Relaxed structures: Ti3VO8

Films of Ti3VO8 were cut with (001) or (010) faces. Each has the bulk's composition, and bare surfaces. Indices refer to the conventional cell of the ordered crystal (Immm). On the tetragonal axes of the simpler crystal in which Ti and V aren't told apart, (001) is of the type {110} and (010) is of the type {110}. The in-plane lattice was held at the bulk's, and all atoms relaxed.

The (001) surface of Ti3VO8 (Immm), 9.7 Å film, spin-polarized, relaxed in r2SCAN:
36
Lattice="6.4355 0 0 0 5.908 0 0 0 22.008" pbc="T T F"
O 0 1.544 6.534
O 0 4.364 6.534
V 0 2.954 7.479
O 1.998 0 7.566
O 4.437 0 7.566
O 1.994 2.954 7.581
O 4.442 2.954 7.581
Ti 0 0 7.78
Ti 3.218 1.481 7.888
Ti 3.218 4.427 7.888
O 0 1.456 9.029
O 0 4.452 9.029
O 3.218 1.496 9.69
O 3.218 4.412 9.69
O 1.281 0 11.004
V 3.218 0 11.004
O 5.155 0 11.004
Ti 0 1.468 11.004
O 1.295 2.954 11.004
Ti 3.218 2.954 11.004
O 5.141 2.954 11.004
Ti 0 4.44 11.004
O 3.218 1.496 12.318
O 3.218 4.412 12.318
O 0 1.456 12.979
O 0 4.452 12.979
Ti 3.218 1.481 14.12
Ti 3.218 4.427 14.12
Ti 0 0 14.228
O 1.998 0 14.442
O 4.437 0 14.442
O 1.994 2.954 14.427
O 4.442 2.954 14.427
V 0 2.954 14.529
O 0 1.544 15.474
O 0 4.364 15.474

The (001) surface of Ti3VO8 (Immm), 9.7 Å film, spin-polarized, relaxed in PBEsol:
36
Lattice="6.4564 0 0 0 5.8243 0 0 0 22.008" pbc="T T F"
O 0 1.526 6.51
O 0 4.299 6.51
O 1.996 0 7.547
O 4.46 0 7.547
V 0 2.912 7.472
O 1.989 2.912 7.581
O 4.468 2.912 7.581
Ti 0 0 7.79
Ti 3.228 1.456 7.881
Ti 3.228 4.368 7.881
O 0 1.451 9.011
O 0 4.374 9.011
O 3.228 1.451 9.684
O 3.228 4.373 9.684
O 1.287 0 11.004
V 3.228 0 11.004
O 5.17 0 11.004
Ti 0 1.45 11.004
O 1.296 2.912 11.004
Ti 3.228 2.912 11.004
O 5.16 2.912 11.004
Ti 0 4.374 11.004
O 3.228 1.451 12.324
O 3.228 4.373 12.324
O 0 1.451 12.997
O 0 4.374 12.997
Ti 3.228 1.456 14.127
Ti 3.228 4.368 14.127
Ti 0 0 14.218
O 1.989 2.912 14.427
O 4.468 2.912 14.427
O 1.996 0 14.461
O 4.46 0 14.461
V 0 2.912 14.536
O 0 1.526 15.498
O 0 4.299 15.498

The (010) surface of Ti3VO8 (Immm), 9.7 Å film, spin-polarized, relaxed in r2SCAN:
36
Lattice="6.4675 0 0 0 5.908 0 0 0 22.0236" pbc="T T F"
O 3.234 0 6.536
O 3.234 2.954 6.604
Ti 3.234 1.448 7.633
O 1.196 1.461 7.602
O 5.272 1.461 7.602
O 1.196 4.447 7.602
O 5.272 4.447 7.602
Ti 3.234 4.46 7.633
Ti 0 2.954 7.886
V 0 0 7.957
O 3.234 0 9.069
O 3.234 2.954 9.173
O 0 0 9.701
O 0 2.954 9.731
Ti 3.234 0 11.012
Ti 0 1.506 11.012
O 1.897 1.459 11.012
O 4.57 1.459 11.012
V 3.234 2.954 11.012
Ti 0 4.402 11.012
O 1.897 4.449 11.012
O 4.57 4.449 11.012
O 0 0 12.323
O 0 2.954 12.293
O 3.234 2.954 12.851
O 3.234 0 12.955
V 0 0 14.066
Ti 0 2.954 14.137
Ti 3.234 1.448 14.39
O 1.196 1.461 14.422
O 5.272 1.461 14.422
O 1.196 4.447 14.422
O 5.272 4.447 14.422
Ti 3.234 4.46 14.39
O 3.234 2.954 15.42
O 3.234 0 15.488

The (010) surface of Ti3VO8 (Immm), 9.7 Å film, spin-polarized, relaxed in PBEsol:
36
Lattice="6.4853 0 0 0 5.8243 0 0 0 22.0236" pbc="T T F"
O 3.243 0 6.532
O 3.243 2.912 6.59
O 1.202 1.416 7.586
Ti 3.243 1.431 7.642
O 5.283 1.416 7.586
O 1.202 4.408 7.586
Ti 3.243 4.394 7.642
O 5.283 4.408 7.586
V 0 0 7.93
Ti 0 2.912 7.88
O 3.243 0 9.075
O 3.243 2.912 9.164
O 0 0 9.686
O 0 2.912 9.698
Ti 3.243 0 11.012
Ti 0 1.472 11.012
O 1.924 1.476 11.012
O 4.561 1.476 11.012
V 3.243 2.912 11.012
O 1.924 4.348 11.012
O 4.561 4.348 11.012
Ti 0 4.352 11.012
O 0 0 12.338
O 0 2.912 12.326
O 3.243 0 12.948
O 3.243 2.912 12.86
V 0 0 14.094
Ti 0 2.912 14.144
O 1.202 1.416 14.438
Ti 3.243 1.431 14.381
O 5.283 1.416 14.438
O 1.202 4.408 14.438
Ti 3.243 4.394 14.381
O 5.283 4.408 14.438
O 3.243 2.912 15.434
O 3.243 0 15.491
